Relaxed structures: MgNi

One point defect at a time was put into MgNi: Ni vacancy; Mg-on-Ni antisite; C interstitial. The perfect cell has 36 atoms. Its lattice was held, and the atoms relaxed.

MgNi (P63/mmc), relaxed in r2SCAN:
{"group": "P6_3/mmc", "cell": {"a": 4.994, "c": 7.922}, "sites": [["Mg", "2a", 0, 0, 0], ["Mg", "4f", "1/3", "2/3", 0.0712], ["Ni", "6h", 0.176, 0.3519, 0.75]]}

MgNi (P63/mmc), relaxed in PBEsol:
{"group": "P6_3/mmc", "cell": {"a": 4.982, "c": 7.904}, "sites": [["Mg", "2a", 0, 0, 0], ["Mg", "4f", "1/3", "2/3", 0.0711], ["Ni", "6h", 0.1755, 0.3511, 0.75]]}

MgNi (P63/mmc), relaxed in r2SCAN+rVV10:
{"group": "P6_3/mmc", "cell": {"a": 4.978, "c": 7.903}, "sites": [["Mg", "2a", 0, 0, 0], ["Mg", "4f", "1/3", "2/3", 0.0713], ["Ni", "6h", 0.1758, 0.3517, 0.75]]}

A neutral Ni vacancy in MgNi (P63/mmc), 36-atom cell, relaxed in r2SCAN:
{"group": "Amm2", "cell": {"a": 7.922, "b": 14.981, "c": 8.649}, "sites": [["Mg", "4c", 0.1809, 0, 0.6641], ["Mg", "4c", 0.2292, 0, 0.3173], ["Mg", "4c", 0.3256, 0, 0.9933], ["Mg", "8f", 0.1812, 0.1725, 0.1665], ["Mg", "8f", 0.2516, 0.1652, 0.8363], ["Mg", "8f", 0.322, 0.1643, 0.4969], ["Ni", "2b", 0.5, 0, 0.4961], ["Ni", "4d", 0, 0.0769, 0.9309], ["Ni", "4d", 0, 0.0895, 0.4367], ["Ni", "4d", 0, 0.1679, 0.6667], ["Ni", "4d", 0, 0.2458, 0.4272], ["Ni", "4e", 0.5, 0.0782, 0.7388], ["Ni", "4e", 0.5, 0.0849, 0.2438], ["Ni", "4e", 0.5, 0.1669, 0.0104], ["Ni", "4e", 0.5, 0.2451, 0.2446]]}

A neutral Ni vacancy in MgNi (P63/mmc), 36-atom cell, relaxed in PBEsol:
{"group": "Amm2", "cell": {"a": 7.904, "b": 14.945, "c": 8.628}, "sites": [["Mg", "4c", 0.1746, 0, 0.3264], ["Mg", "4c", 0.2713, 0, 0.6495], ["Mg", "4c", 0.319, 0, 0.9974], ["Mg", "8f", 0.1782, 0.1642, 0.8303], ["Mg", "8f", 0.2485, 0.1652, 0.1696], ["Mg", "8f", 0.3186, 0.1725, 0.5], ["Ni", "2a", 0, 0, 0.829], ["Ni", "4d", 0, 0.0785, 0.0722], ["Ni", "4d", 0, 0.0848, 0.5772], ["Ni", "4d", 0, 0.1669, 0.3432], ["Ni", "4d", 0, 0.2453, 0.5783], ["Ni", "4e", 0.5, 0.0773, 0.2641], ["Ni", "4e", 0.5, 0.0891, 0.7708], ["Ni", "4e", 0.5, 0.1683, 0.0006], ["Ni", "4e", 0.5, 0.2461, 0.7605]]}

A neutral Ni vacancy in MgNi (P63/mmc), 36-atom cell, relaxed in r2SCAN+rVV10:
{"group": "Amm2", "cell": {"a": 7.903, "b": 14.935, "c": 8.622}, "sites": [["Mg", "4c", 0.1809, 0, 0.664], ["Mg", "4c", 0.229, 0, 0.3166], ["Mg", "4c", 0.3256, 0, 0.9933], ["Mg", "8f", 0.1811, 0.1725, 0.1666], ["Mg", "8f", 0.2514, 0.1651, 0.8363], ["Mg", "8f", 0.322, 0.1643, 0.4969], ["Ni", "2b", 0.5, 0, 0.496], ["Ni", "4d", 0, 0.077, 0.9318], ["Ni", "4d", 0, 0.0894, 0.4363], ["Ni", "4d", 0, 0.1677, 0.6668], ["Ni", "4d", 0, 0.2459, 0.4272], ["Ni", "4e", 0.5, 0.0783, 0.7388], ["Ni", "4e", 0.5, 0.085, 0.2438], ["Ni", "4e", 0.5, 0.1669, 0.0102], ["Ni", "4e", 0.5, 0.2452, 0.2447]]}

A neutral Mg-on-Ni antisite in MgNi (P63/mmc), 36-atom cell, relaxed in r2SCAN:
{"group": "Amm2", "cell": {"a": 7.922, "b": 14.981, "c": 8.649}, "sites": [["Mg", "2a", 0, 0, 0.1545], ["Mg", "4c", 0.1789, 0, 0.6671], ["Mg", "4c", 0.2627, 0, 0.345], ["Mg", "4c", 0.3279, 0, 0.9957], ["Mg", "8f", 0.1839, 0.1721, 0.1678], ["Mg", "8f", 0.2504, 0.1662, 0.8351], ["Mg", "8f", 0.3224, 0.1668, 0.5003], ["Ni", "2b", 0.5, 0, 0.5195], ["Ni", "4d", 0, 0.0788, 0.9062], ["Ni", "4d", 0, 0.0874, 0.4203], ["Ni", "4d", 0, 0.1677, 0.6559], ["Ni", "4d", 0, 0.2454, 0.4197], ["Ni", "4e", 0.5, 0.0796, 0.7489], ["Ni", "4e", 0.5, 0.0895, 0.2428], ["Ni", "4e", 0.5, 0.1679, 0.009], ["Ni", "4e", 0.5, 0.2467, 0.2463]]}

A neutral Mg-on-Ni antisite in MgNi (P63/mmc), 36-atom cell, relaxed in PBEsol:
{"group": "Amm2", "cell": {"a": 7.904, "b": 14.945, "c": 8.628}, "sites": [["Mg", "2b", 0.5, 0, 0.4876], ["Mg", "4c", 0.1719, 0, 0.3289], ["Mg", "4c", 0.2384, 0, 0.6783], ["Mg", "4c", 0.321, 0, 0.0005], ["Mg", "8f", 0.1777, 0.1667, 0.8336], ["Mg", "8f", 0.2495, 0.1662, 0.1684], ["Mg", "8f", 0.3158, 0.1723, 0.5011], ["Ni", "2a", 0, 0, 0.8516], ["Ni", "4d", 0, 0.0797, 0.0822], ["Ni", "4d", 0, 0.089, 0.5766], ["Ni", "4d", 0, 0.1679, 0.3421], ["Ni", "4d", 0, 0.2467, 0.5798], ["Ni", "4e", 0.5, 0.079, 0.2393], ["Ni", "4e", 0.5, 0.0873, 0.7537], ["Ni", "4e", 0.5, 0.1678, 0.9898], ["Ni", "4e", 0.5, 0.2457, 0.7528]]}

A neutral Mg-on-Ni antisite in MgNi (P63/mmc), 36-atom cell, relaxed in r2SCAN+rVV10:
{"group": "Amm2", "cell": {"a": 7.903, "b": 14.935, "c": 8.622}, "sites": [["Mg", "2a", 0, 0, 0.1546], ["Mg", "4c", 0.1789, 0, 0.6671], ["Mg", "4c", 0.2624, 0, 0.3449], ["Mg", "4c", 0.3279, 0, 0.9957], ["Mg", "8f", 0.1838, 0.172, 0.1677], ["Mg", "8f", 0.2504, 0.1662, 0.835], ["Mg", "8f", 0.3224, 0.1668, 0.5002], ["Ni", "2b", 0.5, 0, 0.519], ["Ni", "4d", 0, 0.0789, 0.9064], ["Ni", "4d", 0, 0.0874, 0.4204], ["Ni", "4d", 0, 0.1677, 0.6561], ["Ni", "4d", 0, 0.2455, 0.4197], ["Ni", "4e", 0.5, 0.0797, 0.7488], ["Ni", "4e", 0.5, 0.0894, 0.243], ["Ni", "4e", 0.5, 0.1679, 0.0089], ["Ni", "4e", 0.5, 0.2467, 0.2464]]}

A neutral C interstitial in MgNi (P63/mmc), 36-atom cell, relaxed in r2SCAN:
{"group": "P31m", "cell": {"a": 8.649, "c": 7.922}, "sites": [["C", "1a", 0, 0, 0.3586], ["Mg", "1a", 0, 0, 0.6272], ["Mg", "1a", 0, 0, 0.9577], ["Mg", "2b", "1/3", "2/3", 0.5716], ["Mg", "2b", "1/3", "2/3", 0.93], ["Mg", "3c", 0, 0.3323, 0.5061], ["Mg", "3c", 0, 0.3422, 0.9954], ["Mg", "3c", 0, 0.6667, 0.4326], ["Mg", "3c", 0, 0.667, 0.0736], ["Ni", "3c", 0, 0.1742, 0.2435], ["Ni", "3c", 0, 0.512, 0.7488], ["Ni", "6d", 0.1579, 0.8227, 0.7553], ["Ni", "6d", 0.1751, 0.5086, 0.2524]]}

A neutral C interstitial in MgNi (P63/mmc), 36-atom cell, relaxed in PBEsol:
{"group": "P31m", "cell": {"a": 8.628, "c": 7.904}, "sites": [["C", "1a", 0, 0, 0.6385], ["Mg", "1a", 0, 0, 0.0413], ["Mg", "1a", 0, 0, 0.3704], ["Mg", "2b", "1/3", "2/3", 0.0702], ["Mg", "2b", "1/3", "2/3", 0.4288], ["Mg", "3c", 0, 0.3329, 0.9267], ["Mg", "3c", 0, 0.3333, 0.5672], ["Mg", "3c", 0, 0.6576, 0.0043], ["Mg", "3c", 0, 0.6693, 0.4945], ["Ni", "3c", 0, 0.4891, 0.252], ["Ni", "3c", 0, 0.8264, 0.7573], ["Ni", "6d", 0.1585, 0.3358, 0.2445], ["Ni", "6d", 0.1747, 0.6664, 0.7477]]}

A neutral C interstitial in MgNi (P63/mmc), 36-atom cell, relaxed in r2SCAN+rVV10:
{"group": "P31m", "cell": {"a": 8.622, "c": 7.903}, "sites": [["C", "1a", 0, 0, 0.3598], ["Mg", "1a", 0, 0, 0.6281], ["Mg", "1a", 0, 0, 0.9579], ["Mg", "2b", "1/3", "2/3", 0.5715], ["Mg", "2b", "1/3", "2/3", 0.9299], ["Mg", "3c", 0, 0.332, 0.506], ["Mg", "3c", 0, 0.3424, 0.9955], ["Mg", "3c", 0, 0.6668, 0.4325], ["Mg", "3c", 0, 0.6671, 0.0736], ["Ni", "3c", 0, 0.1741, 0.2432], ["Ni", "3c", 0, 0.5117, 0.7485], ["Ni", "6d", 0.1581, 0.8228, 0.7554], ["Ni", "6d", 0.175, 0.5085, 0.2524]]}
